Relaxed structures: FePtNi2

The amount of Mo in FePtNi2 was varied, by putting it in place of one Fe atom in cells of 32 and 20 atoms. In each cell the atoms and the lattice relaxed.

FePtNi2 (I-4m2), spin-polarized, relaxed in PBEsol:
{"group": "I-4m2", "cell": {"a": 3.629, "c": 7.24}, "sites": [["Fe", "2a", 0, 0, 0], ["Ni", "2b", 0, 0, 0.5], ["Ni", "2d", 0, 0.5, 0.75], ["Pt", "2c", 0, 0.5, 0.25]]}

Mo substituting for Fe in FePtNi2 (I-4m2), 12.5% Mo, spin-polarized, relaxed in PBEsol:
{"group": "I-4m2", "cell": {"a": 7.27, "c": 14.545}, "sites": [["Fe", "2b", 0, 0, 0.5], ["Fe", "4f", 0, 0.5, 0.5002], ["Fe", "8h", 0.25, 0.25, 0.75], ["Mo", "2a", 0, 0, 0], ["Ni", "2c", 0, 0.5, 0.25], ["Ni", "2d", 0, 0.5, 0.75], ["Ni", "4e", 0, 0, 0.2505], ["Ni", "8g", 0.2495, 0.2495, 0], ["Ni", "8i", 0, 0.2496, 0.3747], ["Ni", "8i", 0, 0.2522, 0.8741], ["Pt", "8i", 0, 0.2492, 0.6249], ["Pt", "8i", 0, 0.2515, 0.1261]]}

Mo substituting for Fe in FePtNi2 (I-4m2), 12.5% Mo, spin-polarized, relaxed in r2SCAN:
{"group": "I-4m2", "cell": {"a": 7.338, "c": 14.665}, "sites": [["Fe", "2b", 0, 0, 0.5], ["Fe", "4f", 0, 0.5, 0.5003], ["Fe", "8h", 0.2497, 0.2503, 0.75], ["Mo", "2a", 0, 0, 0], ["Ni", "2c", 0, 0.5, 0.25], ["Ni", "2d", 0, 0.5, 0.75], ["Ni", "4e", 0, 0, 0.2508], ["Ni", "8g", 0.2489, 0.2489, 0], ["Ni", "8i", 0, 0.2495, 0.3748], ["Ni", "8i", 0, 0.2516, 0.8736], ["Pt", "8i", 0, 0.2493, 0.6247], ["Pt", "8i", 0, 0.2512, 0.1262]]}

Mo substituting for Fe in FePtNi2 (I-4m2), 20% Mo, spin-polarized, relaxed in PBEsol:
{"group": "I-4", "cell": {"a": 8.138, "c": 7.287}, "sites": [["Fe", "8g", 0.1009, 0.3006, 0.4997], ["Mo", "2a", 0, 0, 0], ["Ni", "2b", 0, 0, 0.5], ["Ni", "2d", 0, 0.5, 0.75], ["Ni", "8g", 0.0975, 0.298, 0.0014], ["Ni", "8g", 0.1006, 0.7988, 0.2528], ["Pt", "2c", 0, 0.5, 0.25], ["Pt", "8g", 0.1002, 0.7984, 0.7467]]}

Mo substituting for Fe in FePtNi2 (I-4m2), 20% Mo, spin-polarized, relaxed in r2SCAN:
{"group": "I-4", "cell": {"a": 8.207, "c": 7.353}, "sites": [["Fe", "8g", 0.1001, 0.3003, 0.4995], ["Mo", "2a", 0, 0, 0], ["Ni", "2b", 0, 0, 0.5], ["Ni", "2d", 0, 0.5, 0.75], ["Ni", "8g", 0.0971, 0.2977, 0.001], ["Ni", "8g", 0.1011, 0.7992, 0.253], ["Pt", "2c", 0, 0.5, 0.25], ["Pt", "8g", 0.101, 0.7986, 0.7476]]}
